Computed properties of La2ScInO6 (R-3)

This crystal was modelled from LaAlO3 (R-3c) by replacing 50% of the Al by In in an ordered pattern, then replacing Al by Sc.

Method
HSE06: hybrid DFT (our DFT code), gave the structure
r2SCAN: meta-GGA DFT (our DFT code), relaxed for itself
SevenNet-0+D3(BJ): machine-learned potential, relaxed for itself
SCAN: meta-GGA DFT (VASP), at the HSE06 geometry

Computing times, on virtual CPUs of a shared AMD EPYC server
Method | k-points | One run
HSE06 (our DFT code) | 4×4×4 | 61 s on 1 CPU
r2SCAN (our DFT code) | 6×6×6 | 42 s on 1 CPU
SCAN (VASP) | 6×6×6 | not given
MS-PBEl (VASP) | 6×6×6 | not given
CAM-B3LYP (our DFT code) | 3×3×3 | 30 s on 1 CPU
HSE06+BSE (VASP) | 5×5×5 | not given
SevenNet-0+D3(BJ) | n/a | under 1 s on 1 CPU
One run is the wall time to compute the 10-atom cell from scratch, at fixed geometry with those k-points, plus any analysis of its bands, orbitals and charges, which differs between methods. Semilocal runs correct the energies, forces and stresses of HSE06 (our DFT code) and CAM-B3LYP (our DFT code) for a coarse k-mesh, and a single run's time leaves them out. The time of a method with +BSE in its name includes its semilocal bands and screening, but not the run whose gap it borrows.

A machine-learned potential finds that this structure, once disturbed, distorts and gains at least 36 meV per atom.

Structure
The crystal is trigonal (R-3). Its primitive cell in POSCAR format:
La2ScInO6
1.0
2.9065 1.6781 4.6511
-2.9065 1.6781 4.6511
0 -3.3561 4.6511
O In Sc La
6 1 1 2
Direct
0.6489 0.8433 0.2564
0.3511 0.1567 0.7436
0.2564 0.6489 0.8433
0.7436 0.3511 0.1567
0.8433 0.2564 0.6489
0.1567 0.7436 0.3511
0 0 0
0.5 0.5 0.5
0.251 0.251 0.251
0.749 0.749 0.749

La has 3 O at 2.34 Å; Sc has 6 O at 2.09 Å; In has 6 O at 2.15 Å.

Properties
Property | HSE06 | r2SCAN | SevenNet-0+D3(BJ) | SCAN
Band gap (eV) | 6.01 | 4.89 | n/a | 4.95
Formation energy (eV/atom) | −3.111 | −3.291 | n/a | n/a
Volume per atom (Å³) | 13.61 | 13.68 | 13.71 | n/a
Highest TO phonon at Γ (cm⁻¹) | 680 | 675 | 652 | n/a

In HSE06 the gap is indirect. CAM-B3LYP typically makes a semiconductor's gap 2.5 eV too wide. The hybrid CAM-B3LYP in our DFT code disagrees on the band gap, giving 9.23 eV.

Stability
At 0 K, HSE06 finds it unstable, with imaginary vibration at the zone centre (down to 76i cm⁻¹).